Relaxed structures: Pb3Sn2Se2Te3

In Pb3Sn2Se2Te3, every Sn atom was replaced by Mg or Ge. Each began in the structure of Pb3Sn2Se2Te3, and the atoms and the lattice relaxed within its symmetry.

Pb3Sn2Se2Te3 (Imm2), relaxed in r2SCAN:
{"group": "Imm2", "cell": {"a": 4.463, "b": 6.358, "c": 22.399}, "sites": [["Pb", "2b", 0, 0.5, 0.0051], ["Pb", "2b", 0, 0.5, 0.1941], ["Pb", "2b", 0, 0.5, 0.4054], ["Se", "2a", 0, 0, 0.0052], ["Se", "2a", 0, 0, 0.5992], ["Sn", "2b", 0, 0.5, 0.5941], ["Sn", "2b", 0, 0.5, 0.7981], ["Te", "2a", 0, 0, 0.1979], ["Te", "2a", 0, 0, 0.3997], ["Te", "2a", 0, 0, 0.8012]]}

Pb3Sn2Se2Te3 (Imm2), relaxed in r2SCAN+rVV10:
{"group": "Imm2", "cell": {"a": 4.438, "b": 6.316, "c": 22.245}, "sites": [["Pb", "2b", 0, 0.5, 0.005], ["Pb", "2b", 0, 0.5, 0.1942], ["Pb", "2b", 0, 0.5, 0.4058], ["Se", "2a", 0, 0, 0.005], ["Se", "2a", 0, 0, 0.5993], ["Sn", "2b", 0, 0.5, 0.5942], ["Sn", "2b", 0, 0.5, 0.798], ["Te", "2a", 0, 0, 0.1977], ["Te", "2a", 0, 0, 0.3996], ["Te", "2a", 0, 0, 0.8012]]}

Pb3Mg2Se2Te3 (Imm2), unstable to distortion according to a learned potential, relaxed in PBEsol:
{"group": "Imm2", "cell": {"a": 4.273, "b": 6.198, "c": 21.545}, "sites": [["Mg", "2b", 0, 0.5, 0.596], ["Mg", "2b", 0, 0.5, 0.795], ["Pb", "2b", 0, 0.5, 0.0034], ["Pb", "2b", 0, 0.5, 0.1945], ["Pb", "2b", 0, 0.5, 0.4088], ["Se", "2a", 0, 0, 0.0167], ["Se", "2a", 0, 0, 0.598], ["Te", "2a", 0, 0, 0.1964], ["Te", "2a", 0, 0, 0.3886], ["Te", "2a", 0, 0, 0.8027]]}

Pb3Mg2Se2Te3 (Imm2), unstable to distortion according to a learned potential, relaxed in r2SCAN+rVV10:
{"group": "Imm2", "cell": {"a": 4.283, "b": 6.239, "c": 21.721}, "sites": [["Mg", "2b", 0, 0.5, 0.5958], ["Mg", "2b", 0, 0.5, 0.7953], ["Pb", "2b", 0, 0.5, 0.0036], ["Pb", "2b", 0, 0.5, 0.1942], ["Pb", "2b", 0, 0.5, 0.4079], ["Se", "2a", 0, 0, 0.0178], ["Se", "2a", 0, 0, 0.5978], ["Te", "2a", 0, 0, 0.1968], ["Te", "2a", 0, 0, 0.3882], ["Te", "2a", 0, 0, 0.8026]]}

Pb3Ge2Se2Te3 (Imm2), unstable to distortion according to a learned potential, relaxed in PBEsol:
{"group": "Imm2", "cell": {"a": 4.285, "b": 6.138, "c": 21.834}, "sites": [["Ge", "2b", 0, 0.5, 0.6008], ["Ge", "2b", 0, 0.5, 0.7986], ["Pb", "2b", 0, 0.5, 0.0062], ["Pb", "2b", 0, 0.5, 0.1991], ["Pb", "2b", 0, 0.5, 0.4138], ["Se", "2a", 0, 0, 0.0088], ["Se", "2a", 0, 0, 0.5958], ["Te", "2a", 0, 0, 0.1906], ["Te", "2a", 0, 0, 0.3849], ["Te", "2a", 0, 0, 0.8015]]}

Pb3Ge2Se2Te3 (Imm2), unstable to distortion according to a learned potential, relaxed in r2SCAN+rVV10:
{"group": "Imm2", "cell": {"a": 4.297, "b": 6.183, "c": 22.341}, "sites": [["Ge", "2b", 0, 0.5, 0.6025], ["Ge", "2b", 0, 0.5, 0.8025], ["Pb", "2b", 0, 0.5, 0.0093], ["Pb", "2b", 0, 0.5, 0.201], ["Pb", "2b", 0, 0.5, 0.4145], ["Se", "2a", 0, 0, 0.004], ["Se", "2a", 0, 0, 0.5952], ["Te", "2a", 0, 0, 0.1868], ["Te", "2a", 0, 0, 0.3845], ["Te", "2a", 0, 0, 0.7996]]}

Pb3Ge2Se2Te3 (Imm2), held on the lattice of Pb3Sn2Se2Te3, relaxed in r2SCAN:
{"group": "Imm2", "cell": {"a": 4.462, "b": 6.354, "c": 22.519}, "sites": [["Ge", "2b", 0, 0.5, 0.6038], ["Ge", "2b", 0, 0.5, 0.806], ["Pb", "2b", 0, 0.5, 0.0118], ["Pb", "2b", 0, 0.5, 0.2023], ["Pb", "2b", 0, 0.5, 0.4148], ["Se", "2a", 0, 0, 0], ["Se", "2a", 0, 0, 0.5944], ["Te", "2a", 0, 0, 0.1843], ["Te", "2a", 0, 0, 0.3848], ["Te", "2a", 0, 0, 0.798]]}

Pb3Ge2Se2Te3 (Imm2), held on the lattice of Pb3Sn2Se2Te3, relaxed in PBEsol:
{"group": "Imm2", "cell": {"a": 4.408, "b": 6.271, "c": 22.092}, "sites": [["Ge", "2b", 0, 0.5, 0.6019], ["Ge", "2b", 0, 0.5, 0.8018], ["Pb", "2b", 0, 0.5, 0.0092], ["Pb", "2b", 0, 0.5, 0.2007], ["Pb", "2b", 0, 0.5, 0.4142], ["Se", "2a", 0, 0, 0.0048], ["Se", "2a", 0, 0, 0.5953], ["Te", "2a", 0, 0, 0.1876], ["Te", "2a", 0, 0, 0.3846], ["Te", "2a", 0, 0, 0.7999]]}

Pb3Ge2Se2Te3 (Imm2), held on the lattice of Pb3Sn2Se2Te3, relaxed in r2SCAN+rVV10:
{"group": "Imm2", "cell": {"a": 4.439, "b": 6.316, "c": 22.247}, "sites": [["Ge", "2b", 0, 0.5, 0.6032], ["Ge", "2b", 0, 0.5, 0.8045], ["Pb", "2b", 0, 0.5, 0.0104], ["Pb", "2b", 0, 0.5, 0.2013], ["Pb", "2b", 0, 0.5, 0.4144], ["Se", "2a", 0, 0, 0.0018], ["Se", "2a", 0, 0, 0.5947], ["Te", "2a", 0, 0, 0.1859], ["Te", "2a", 0, 0, 0.3851], ["Te", "2a", 0, 0, 0.7987]]}
